Trigonal Mn7Ni6Ga13 from first principles

The starting structure is that of MnGa (R-3m), with the Mn on one of its sites replaced by Ni.

VASP relaxed the atoms and the lattice in PBE, with PBE PAW potentials (Mn_pv, Ni_pv, Ga_d), a 520 eV cutoff, Gaussian smearing of 0.1 eV and 4×4×4 k-points along the computed cell's own vectors. The spins are collinear and spin–orbit coupling is left out, so no moment has an orbital part. An atom's moment is the part within a sphere round it, so the atoms' moments needn't add up to the cell's. In a test, such moments on V to Ni lay typically 0.2 to 0.4 μB from measured ordered moments. In a test, a search of spin orders like the one below ended with antiparallel spins for three in four known antiferromagnets, and with parallel ones for seven in eight ferromagnets.

Computing times, on virtual CPUs of a shared server
Method | k-points | Work | Runs | Total CPU time
PBE (VASP) | 4×4×4 | 1 cell of 26 atoms, relaxed | 5 | 16 h
A total includes any relaxation, mostly from another method's geometry, and further runs for band edges, spin states, other properties or references, whose cells and meshes can differ.

The PBE formation energy is against the pure elements, each relaxed by the same method, and has no fitted corrections. In a test on known compounds, such values lay typically 0.05 eV per atom from measured enthalpies, and over 0.18 in one case of ten. It doesn't show whether the crystal is stable against other compounds.

The crystal is trigonal, R-3m (No. 166, hexagonal axes), with a = 12.549 Å, c = 7.773 Å. These and the sites are of the conventional cell, and the computed one has 26 atoms.

Element | Site | Position | Spin moment in PBE (μB)
Mn | 18h | 0.1448, 0.0724, 0.2488 | 2.80
Mn | 3b | 0, 0, 1/2 | 1.34
Ni | 18h | 0.1229, 0.2459, 0.0804 | 0.16
Ga | 18h | 0.1027, 0.5514, 0.0887 | −0.03
Ga | 18g | 0, 0.3855, 1/2 | −0.02
Ga | 3a | 0, 0, 0 | −0.10

Net spin moment of the 26-atom cell: PBE gives 19.03 μB
Formation energy: PBE gives −0.177 eV/atom
Volume: PBE gives 13.59 Å³ per atom

In PBE the state given has parallel spins, and no gap or one of under 0.1 eV. Its spins started with sizes of 4 μB on Mn and 1.5 μB on Ni. The crystal was first relaxed from a start with parallel spins, and two other patterns of signs were then tried at that geometry. The first state is the one given. The nearest other had antiparallel spins that don't cancel, with a net moment of 13.48 μB for this cell, and lay 28 meV per atom of Mn above it. An order that wasn't tried may lie lower. The relaxation kept the symmetry of the atoms and their starting spins. Any distortions of under 0.02 Å were then averaged out.